PrCoAl4 (Pmma)

The starting structure is Materials Project mp-975726.

Method
VASP relaxed the atoms and the lattice in PBE, with PBE PAW potentials (Al, Co, Pr_3), a 520 eV cutoff, Gaussian smearing of 0.1 eV and 4×7×4 k-points along the computed cell's own vectors. The spins are collinear and spin–orbit coupling is left out, so no moment has an orbital part. An atom's moment is the part within a sphere round it, so the atoms' moments needn't add up to the cell's.

Computing times, on virtual CPUs of a shared Intel Xeon server
Method | k-points | Work | Runs | Total CPU time
PBE (VASP) | 4×7×4 | 1 cell of 12 atoms, relaxed | 6 | 2.8 h
A total includes any relaxation, mostly from another method's geometry, and further runs for band edges, spin states, other properties or references, whose cells and meshes can differ.

The 4f electrons of Pr are frozen in the core, as in Pr³⁺, so no computed moment includes theirs. By Hund's rules the free ion has 3.2 μB, from spin and orbit together, and a crystal's field can lower that. The PBE formation energy is against the pure elements, each relaxed by the same method, and has no fitted corrections. In a test on known compounds, such values lay typically 0.05 eV per atom from measured enthalpies, and over 0.18 in one case of ten. It doesn't show whether the crystal is stable against other compounds.

Structure
The crystal is orthorhombic (Pmma). Its 12-atom cell in fractional coordinates:
a, b, c = 7.702, 4.039, 6.923 Å; α, β, γ = 90°, 90°, 90°
Al 0 0 0.5
Al 0.5 0 0.5
Al 0.25 0.5 0.542
Al 0.5707 0.5 0.7976
Al 0.9293 0.5 0.7976
Al 0.0707 0.5 0.2024
Al 0.4293 0.5 0.2024
Al 0.75 0.5 0.458
Co 0.75 0 0.6832
Co 0.25 0 0.3168
Pr 0.25 0 0.8845
Pr 0.75 0 0.1155

Spin moments in μB, without the 4f electrons of Pr, in the same order of atoms:
PBE: 0.00 0.00 0.00 0.00 0.00 0.00 0.00 0.00 0.00 0.00 0.00 0.00

Results
Property | Method and value
Net spin moment of the 12-atom cell, without the 4f electrons of Pr | PBE gives 0.00 μB
Formation energy | PBE gives −0.507 eV/atom
Volume | PBE gives 17.94 Å³ per atom

In PBE the state given has no atom with a moment of 0.1 μB or more, and no gap or one of under 0.1 eV. Its spins started with sizes of 2.5 μB on Co. The crystal was first relaxed from a start with parallel spins, and two other patterns of signs were then tried at that geometry. Both ended with much the same moments as the first. An order that wasn't tried may lie lower. The relaxation kept the symmetry of the atoms and their starting spins. Any distortions of under 0.02 Å were then averaged out.

Experiment
The measured ordered moment of Pr is 2.05 μB at 2 K (Schobinger-Papamantellos et al., 2004; it includes the orbital moment).